Computed properties of AuCu5P (P4/mmm)

This crystal was derived from AgCu5P (P4/mmm) by replacing Ag by Au.

Method
VASP relaxed the cell in r2SCAN, with PBE PAW potentials (P, Cu, Au), a 500 eV cutoff, Gaussian smearing of 0.1 eV. A copy was also relaxed with PBEsol (GPAW), the machine-learned potential PET-OMat-S and revTPSS (VASP).

Computing times, on virtual CPUs of a shared Intel Xeon server
Method | k-points | One run
r2SCAN (VASP) | 9×9×6 | not given
PBEsol (GPAW) | 9×9×6 | 1.9 min on 2 CPUs
revTPSS (VASP) | 9×9×6 | not given
PET-OMat-S | n/a | under 1 s on 1 CPU
One run is the wall time to compute the 7-atom cell from scratch, at fixed geometry with those k-points, plus any analysis of its bands, orbitals and charges, which differs between methods.

The formation energy's elemental references include orthorhombic P. Optical values are for the mean permittivity over polarisations, from direct transitions, broadened by 0.1 eV or more, and lack excitons, local fields and phonons. They have a k-mesh of their own (22×22×16), which can leave them a few per cent off. Free electrons have Gaussian fillings of 0.2 eV here, and an assumed damping of 0.1 eV. In tests on known metals, the reflectance of orange or red light was typically 5 points off, but up to 30 in coloured ones such as copper and gold. In tests on known crystals, the index and extinction at 193 nm were typically 0.1 off, and at times 0.6. The density of states is a broadened average over interpolated bands, and can be 20% or more from the value at the Fermi level itself.

Structure
data_AuCu5P
_symmetry_space_group_name_H-M 'P4/mmm'
_symmetry_Int_Tables_number 123
_cell_length_a 3.856
_cell_length_b 3.856
_cell_length_c 6.249
_cell_angle_alpha 90
_cell_angle_beta 90
_cell_angle_gamma 90
loop_
_atom_site_label
_atom_site_fract_x
_atom_site_fract_y
_atom_site_fract_z
P1 0 0 0.5
Cu1 0 0 0
Cu2 0 0.5 0.292
Au1 0.5 0.5 0

Properties
Property | r2SCAN | PBEsol | PET-OMat-S | revTPSS
Formation energy (eV/atom) | −0.047 | −0.043 | −0.044 | −0.003
Volume per atom (Å³) | 13.27 | 13.17 | 13.58 | 12.95
Reflectance at 589 nm (%) | 63.7 | 66.0 | n/a | n/a
Refractive index at 589 nm | 1.94 | 1.75 | n/a | n/a
Extinction coefficient at 193 nm | 1.64 | 1.68 | n/a | n/a
Bulk modulus (GPa) | n/a | n/a | 126 | n/a
Density of states at E_F (states/eV per atom) | 0.36 | 0.38 | n/a | 0.37

It has no band gap in r2SCAN.

Stability
At 0 K, PET-OMat-S finds no imaginary vibration in a supercell of 56 atoms.